La4RuZn (Cmmm)

This crystal was built from La4RuIr (Cmmm) by replacing Ir by Zn.

Structure relaxed by r2SCAN in our DFT code. Relaxed separately: PBEsol (our DFT code).

Computing times, on virtual CPUs of a shared AMD EPYC server
Method | k-points | One run
r2SCAN (our DFT code) | 5×5×8 | 53 s on 1 CPU
PBEsol (our DFT code) | 5×5×8 | 36 s on 1 CPU
mBEEF (VASP) | 5×5×8 | not given
HSE06 (our DFT code) | 4×4×7 | 70 s on 2 CPUs
HSEsol (our DFT code) | 4×4×7 | 68 s on 2 CPUs
PBEsol+DMFT (w2dynamics) | 8×6×6 | not given
One run is the wall time to compute the 6-atom cell from scratch, at fixed geometry with those k-points, plus any analysis of its bands, orbitals and charges, which differs between methods. DMFT's k-points and times are for primitive cells, which can have fewer atoms, and one run covers its bands and all the iterations of its loop.

A machine-learned potential finds that this structure, once disturbed, distorts and gains at least 109 meV per atom. The plasma energy is the unscreened one, from the bands' slopes on the Fermi surface, which was sampled on a fine grid of its own, and not on the k-mesh. It is not the plasmon's energy, which is shifted by transitions between bands. Among metals that have been measured, Drude fits to optical data mostly come within 10% of such values for simple and noble metals. They are up to about 40% lower for transition metals and their compounds, and lower still for strongly correlated ones. The mean over directions is a root mean square. The product ρλ of resistivity and mean free path follows from the Fermi surface alone, which was sampled on a fine grid of its own, and not on the k-mesh. It assumes one mean free path λ for all electrons, and gives neither ρ nor λ by itself. The smaller it is, the less resistivity a thin film's or wire's surfaces add. As a guide to real films it is rough: among metals that have been measured, fits to resistivity against thickness match it for some, and are larger for most, at times tenfold. The mean over directions is a harmonic one.

{"space_group": "Cmmm (No. 65)", "abc_angstrom": [9.876, 10.311, 4.16], "angles": [90, 90, 90], "sites": [["Ru", "2a", 0, 0, 0], ["La", "4i", 0, 0.2706, 0], ["La", "4h", 0.1943, 0, 0.5], ["Zn", "2c", 0, 0.5, 0.5]]}

Formation energy (eV/atom): r2SCAN gives −0.106, PBEsol gives 0.005
Volume per atom (Å³): r2SCAN gives 35.30, PBEsol gives 33.54
Drude plasma energy (mean over directions), in eV: r2SCAN gives 2.57, PBEsol gives 2.64
Resistivity times mean free path, ρλ (mean over directions), in 10⁻¹⁶ Ω m²: r2SCAN gives 19.9, PBEsol gives 17.9

It has no band gap in r2SCAN, and the states at the Fermi level are mainly La d. It has none in HSE06 or HSEsol either. PBEsol in the program GPAW has no result, as it didn't converge within the allowed steps. LDA in the program GPAW has no result, as it didn't converge within the allowed steps. Dynamical mean-field theory (PBEsol+DMFT in w2dynamics; U = 4.7 eV and J = 0.62 eV on Ru d; no 4f states) describes the paramagnet at 600 K. Such results depend on U and J. The paramagnet is a Fermi liquid. It has a mass enhancement of 1.0 and no large unscreened d moment.

At 0 K, PBEsol finds it unstable, with imaginary vibration at the zone centre (down to 36i cm⁻¹).